AgCrSSe (R3m)

The starting structure is that of AgCrSe2 (R3m), with 1/2 of the Se replaced by S in one ordered arrangement.

Method
GPAW relaxed the cell in PBE, with GPAW's PBE PAW data sets, plane waves to 550 eV, Gaussian smearing of 0.02 eV. That geometry also served for PBEsol+U (VASP; U = 3 eV on Cr d). A copy was also relaxed with the machine-learned potential MACE-MPA-0.

Computing times, on virtual CPUs of a shared server
Method | k-points | One run
PBE (GPAW) | 8×8×8 | 2.1 min on 6 CPUs
PBEsol+U (VASP) | 8×8×8 | not given
SCAN (VASP) | 8×8×8 | not given
MACE-MPA-0 | n/a | under 1 s on 1 CPU
One run is the wall time to compute the 4-atom cell from scratch, at fixed geometry with those k-points, plus any analysis of its bands, orbitals and charges, which differs between methods.

The formation energy's elemental references include the S8 molecule. Bulk AgCrSSe was computed with parallel spins. At its relaxed geometry under PBE, the lower of two antiparallel starts ends within 15 meV per magnetic atom, so the true order is left open.

Properties
Band gap (eV): PBE gives 0.55, PBEsol+U gives 0.39
Formation energy (eV/atom): PBE gives −0.422, MACE-MPA-0 gives −0.412
Spin moment per atom (μB): PBE gives 0.75, PBEsol+U gives 0.75
Volume per atom (Å³): PBE gives 19.93, MACE-MPA-0 gives 20.23
Bulk modulus (GPa): MACE-MPA-0 gives 69

In PBE the valence edge is mainly Se p, S p and Cr d; the conduction edge is mainly Cr d. SCAN in the program VASP disagrees on the band gap, giving 0.97 eV.

Stability
At 0 K, MACE-MPA-0 finds no imaginary vibration in a supercell of 16 atoms.

Structure
data_AgCrSSe
_symmetry_space_group_name_H-M 'R3m'
_symmetry_Int_Tables_number 160
_cell_length_a 3.651
_cell_length_b 3.651
_cell_length_c 20.724
_cell_angle_alpha 90
_cell_angle_beta 90
_cell_angle_gamma 120
loop_
_atom_site_label
_atom_site_fract_x
_atom_site_fract_y
_atom_site_fract_z
S1 0 0 0.7278
Cr1 0 0 0.0043
Se1 0 0 0.2673
Ag1 0 0 0.8449